Relaxed structures: IrO3

In IrO3, every Ir atom was replaced by Ru, Hf, Ta or W. Each began in the structure of IrO3, and the atoms and the lattice relaxed within its symmetry.

IrO3 (R-3c), relaxed in PBEsol (Quantum ESPRESSO):
{"group": "R-3c", "cell": {"a": 4.801, "c": 12.716}, "sites": [["Ir", "6b", 0, 0, 0], ["O", "18e", 0, 0.3399, 0.75]]}

RuO3 (R-3c), relaxed in r2SCAN (VASP):
{"group": "R-3c", "cell": {"a": 4.849, "c": 12.882}, "sites": [["O", "18e", 0, 0.3662, 0.75], ["Ru", "6b", 0, 0, 0]]}

RuO3 (R-3c), relaxed in PBEsol (Quantum ESPRESSO):
{"group": "R-3c", "cell": {"a": 4.845, "c": 12.833}, "sites": [["O", "18e", 0, 0.3668, 0.75], ["Ru", "6b", 0, 0, 0]]}

HfO3 (R-3m), unstable to distortion according to a learned potential, relaxed in r2SCAN (VASP):
{"group": "R-3m", "cell": {"a": 5.499, "c": 7.727}, "sites": [["Hf", "3a", 0, 0, 0], ["O", "9d", 0, 0.5, 0.5]]}

HfO3 (R-3m), unstable to distortion according to a learned potential, relaxed in PBEsol (Quantum ESPRESSO):
{"group": "R-3m", "cell": {"a": 5.396, "c": 7.953}, "sites": [["Hf", "3a", 0, 0, 0], ["O", "9d", 0, 0.5, 0.5]]}

TaO3 (Pm-3m), relaxed in r2SCAN (VASP):
{"group": "Pm-3m", "cell": {"a": 3.928}, "sites": [["O", "3d", 0, 0, 0.5], ["Ta", "1a", 0, 0, 0]]}

TaO3 (Pm-3m), relaxed in PBEsol (Quantum ESPRESSO):
{"group": "Pm-3m", "cell": {"a": 3.924}, "sites": [["O", "3d", 0, 0, 0.5], ["Ta", "1a", 0, 0, 0]]}

WO3 (R-3c), relaxed in r2SCAN (VASP):
{"group": "R-3c", "cell": {"a": 5.254, "c": 13.194}, "sites": [["O", "18e", 0, 0.4334, 0.75], ["W", "6b", 0, 0, 0]]}

WO3 (R-3c), held on the lattice of IrO3, relaxed in r2SCAN (VASP):
{"group": "R-3c", "cell": {"a": 4.826, "c": 12.784}, "sites": [["O", "18e", 0, 0.3564, 0.75], ["W", "6b", 0, 0, 0]]}

WO3 (R-3c), held on the lattice of IrO3, relaxed in PBEsol (Quantum ESPRESSO):
{"group": "R-3c", "cell": {"a": 4.801, "c": 12.716}, "sites": [["O", "18e", 0, 0.3518, 0.25], ["W", "6b", 0, 0, 0]]}
